Relaxed structures: MnRuO3

Biaxial strain was applied to MnRuO3 in the (0001) plane. Positive strain is tensile. The atoms and the rest of the lattice relaxed, so that the only stress is the imposed one.

MnRuO3 (R3c), -2% biaxial strain in the (0001) plane, spin-polarized, relaxed in PBE:
{"group": "R3c", "cell": {"a": 4.907, "c": 14.633}, "sites": [["Mn", "6a", 0, 0, 0.1534], ["O", "18b", 0.0116, 0.3567, 0.4176], ["Ru", "6a", 0, 0, 0.3437]]}

MnRuO3 (R3c), -1% biaxial strain in the (0001) plane, spin-polarized, relaxed in PBE:
{"group": "R3c", "cell": {"a": 4.957, "c": 14.458}, "sites": [["Mn", "6a", 0, 0, 0.3471], ["O", "18b", 0.0238, 0.3459, 0.9157], ["Ru", "6a", 0, 0, 0.1558]]}

MnRuO3 (R3c), +1% biaxial strain in the (0001) plane, spin-polarized, relaxed in PBE:
{"group": "R3c", "cell": {"a": 5.057, "c": 14.103}, "sites": [["Mn", "6a", 0, 0, 0.3481], ["O", "18b", 0.0243, 0.3481, 0.9157], ["Ru", "6a", 0, 0, 0.1548]]}

MnRuO3 (R3c), +2% biaxial strain in the (0001) plane, spin-polarized, relaxed in PBE:
{"group": "R3c", "cell": {"a": 5.108, "c": 13.923}, "sites": [["Mn", "6a", 0, 0, 0.1514], ["O", "18b", 0.0087, 0.3175, 0.751], ["Ru", "6a", 0, 0, 0.3456]]}

MnRuO3 (R3c), +2% biaxial strain in the (0001) plane, other dimensions held, spin-polarized, relaxed in PBE:
{"group": "R3c", "cell": {"a": 5.108, "c": 14.283}, "sites": [["Mn", "6a", 0, 0, 0.1514], ["O", "18b", 0.0063, 0.3151, 0.7511], ["Ru", "6a", 0, 0, 0.3452]]}
